Crystal record: Ti2NbS3Te3 (P3m1)

Ti2NbS3Te3 was derived from Hf2NbS3Te3 (P3m1; itself made from HfS2 by substitution) by replacing Hf by Ti.

We optimised the atoms and lattice with plane-wave r2SCAN+D3(BJ) in VASP, keeping the symmetry. We then ran the hybrid HSE06+D3(BJ) (VASP) and SOGGA (VASP) on the result. For comparison we relaxed it with rev-vdW-DF2 (VASP).

Computing times, on virtual CPUs of a shared Intel Xeon server
Method | k-points | One run
r2SCAN+D3(BJ) (VASP) | 10×10×2 | not given
r2SCAN+D3(BJ) (GPAW) | 10×10×2 | 2.6 min on 6 CPUs
rev-vdW-DF2 (VASP) | 10×10×2 | not given
SOGGA (VASP) | 10×10×2 | not given
HSE06+D3(BJ) (VASP) | 10×10×2 | not given
One run is the wall time to compute the 9-atom cell from scratch, at fixed geometry with those k-points, plus any analysis of its bands, orbitals and charges, which differs between methods. HSE06+D3(BJ) (VASP) takes its exact exchange from every second k-point along each axis.

The formation energy's elemental references include the S8 molecule. HSE06+D3(BJ) tends to make a metal's bands too wide and its moments too large, so a GGA is often nearer to measurement. SOGGA is a GGA for solids, which keeps the gradient expansion to second order. The density of states is a broadened average over interpolated bands, and can be 20% or more from the value at the Fermi level itself.

Formation energy (eV/atom): r2SCAN+D3(BJ) gives −1.062, rev-vdW-DF2 gives −0.973
Volume per atom (Å³): r2SCAN+D3(BJ) gives 22.67, rev-vdW-DF2 gives 22.31
Density of states at E_F (states/eV per atom): r2SCAN+D3(BJ) gives 0.60, HSE06+D3(BJ) gives 0.39, rev-vdW-DF2 gives 0.68, SOGGA gives 0.67

It has no band gap in r2SCAN+D3(BJ), and the states at the Fermi level are mainly Ti d and Nb d. It has none in HSE06+D3(BJ) either.

The crystal is trigonal (P3m1). Its primitive cell in extended XYZ format, in Å:
9
Lattice="-1.7708 3.0671 0 -1.7708 -3.0671 0 0 0 18.7869" pbc="T T T"
S -1.771 -1.022 1.37
S -1.771 -1.022 7.755
S -1.771 1.022 17.441
Nb 0 0 6.357
Te -1.771 1.022 4.435
Te -1.771 1.022 10.784
Te -1.771 -1.022 14.398
Ti 0 0 0.012
Ti 0 0 12.595